Relaxed structures: SnSiGe2

Biaxial strain was applied to SnSiGe2 in the (0001) plane. Positive strain is tensile. The atoms and the rest of the lattice relaxed, so that the only stress is the imposed one.

SnSiGe2 (P3m1), +1% biaxial strain in the (0001) plane, relaxed in r2SCAN (VASP):
{"group": "P3m1", "cell": {"a": 4.149, "c": 6.798}, "sites": [["Ge", "1c", "2/3", "1/3", 0.5774], ["Ge", "1c", "2/3", "1/3", 0.941], ["Si", "1a", 0, 0, 0.0487], ["Sn", "1a", 0, 0, 0.4329]]}

SnSiGe2 (P3m1), +1% biaxial strain in the (0001) plane, relaxed in PBEsol (Quantum ESPRESSO):
{"group": "P3m1", "cell": {"a": 4.139, "c": 6.777}, "sites": [["Ge", "1c", "2/3", "1/3", 0.5779], ["Ge", "1c", "2/3", "1/3", 0.942], ["Si", "1a", 0, 0, 0.048], ["Sn", "1a", 0, 0, 0.4322]]}

SnSiGe2 (P3m1), +2% biaxial strain in the (0001) plane, relaxed in r2SCAN (VASP):
{"group": "P3m1", "cell": {"a": 4.19, "c": 6.78}, "sites": [["Ge", "1c", "2/3", "1/3", 0.5762], ["Ge", "1c", "2/3", "1/3", 0.9415], ["Si", "1a", 0, 0, 0.0483], ["Sn", "1a", 0, 0, 0.434]]}

SnSiGe2 (P3m1), +2% biaxial strain in the (0001) plane, relaxed in PBEsol (Quantum ESPRESSO):
{"group": "P3m1", "cell": {"a": 4.18, "c": 6.755}, "sites": [["Ge", "1c", "2/3", "1/3", 0.5764], ["Ge", "1c", "2/3", "1/3", 0.9423], ["Si", "1a", 0, 0, 0.0477], ["Sn", "1a", 0, 0, 0.4336]]}

SnSiGe2 (P3m1), +3% biaxial strain in the (0001) plane, relaxed in r2SCAN (VASP):
{"group": "P3m1", "cell": {"a": 4.232, "c": 6.764}, "sites": [["Ge", "1c", "2/3", "1/3", 0.5751], ["Ge", "1c", "2/3", "1/3", 0.9418], ["Si", "1a", 0, 0, 0.048], ["Sn", "1a", 0, 0, 0.4351]]}

SnSiGe2 (P3m1), +3% biaxial strain in the (0001) plane, relaxed in PBEsol (Quantum ESPRESSO):
{"group": "P3m1", "cell": {"a": 4.221, "c": 6.735}, "sites": [["Ge", "1c", "2/3", "1/3", 0.575], ["Ge", "1c", "2/3", "1/3", 0.9428], ["Si", "1a", 0, 0, 0.0473], ["Sn", "1a", 0, 0, 0.4349]]}

SnSiGe2 (P3m1), +3% biaxial strain in the (0001) plane, other dimensions held, relaxed in r2SCAN (VASP):
{"group": "P3m1", "cell": {"a": 4.232, "c": 6.818}, "sites": [["Ge", "1c", "2/3", "1/3", 0.5756], ["Ge", "1c", "2/3", "1/3", 0.9412], ["Si", "1a", 0, 0, 0.0485], ["Sn", "1a", 0, 0, 0.4347]]}

SnSiGe2 (P3m1), +3% biaxial strain in the (0001) plane, other dimensions held, relaxed in PBEsol (Quantum ESPRESSO):
{"group": "P3m1", "cell": {"a": 4.221, "c": 6.802}, "sites": [["Ge", "1c", "2/3", "1/3", 0.5757], ["Ge", "1c", "2/3", "1/3", 0.942], ["Si", "1a", 0, 0, 0.048], ["Sn", "1a", 0, 0, 0.4343]]}
